Crystal record: PtRuNi2Al4 (Amm2)

This crystal was derived from RhCoNi2Al4 (Amm2; itself made from NiAl by substitution) by replacing Rh by Pt, then replacing Co by Ru.

How was it computed?
The geometry is from r2SCAN (VASP, 500 eV cutoff) under symmetry constraints. Values from the machine-learned potential MACE-MPA-0 follow a separate relaxation.

Computing times, on virtual CPUs of a shared Intel Xeon server
Method | k-points | One run
r2SCAN (VASP) | 13×7×7 | not given
r2SCAN (GPAW) | 13×7×7 | 6.3 min on 8 CPUs
MACE-MPA-0 | n/a | under 1 s on 1 CPU
One run is the wall time to compute the 8-atom cell from scratch, at fixed geometry with those k-points, plus any analysis of its bands, orbitals and charges, which differs between methods.

The properties listed below are for a state with no moment on Ni. The density of states is a broadened average over interpolated bands, and can be 20% or more from the value at the Fermi level itself.

Where are the atoms?
data_PtRuNi2Al4
_symmetry_space_group_name_H-M 'Amm2'
_symmetry_Int_Tables_number 38
_cell_length_a 3.023
_cell_length_b 5.763
_cell_length_c 11.756
_cell_angle_alpha 90
_cell_angle_beta 90
_cell_angle_gamma 90
loop_
_atom_site_label
_atom_site_fract_x
_atom_site_fract_y
_atom_site_fract_z
Al1 0.5 0.2421 0.3779
Al2 0.5 0.2356 0.1215
Ru1 0 0 0.5026
Ni1 0 0 0.9959
Ni2 0 0 0.2511
Pt1 0 0 0.7515

What is known of its stability?
At 0 K, MACE-MPA-0 finds no imaginary vibration in a supercell of 16 atoms.

What does the calculation predict?
Property | r2SCAN | MACE-MPA-0
Formation energy (eV/atom) | −0.815 | −0.763
Volume per atom (Å³) | 12.80 | 13.09
Bulk modulus (GPa) | n/a | 183
Density of states at E_F (states/eV per atom) | 0.42 | n/a

It has no band gap in r2SCAN.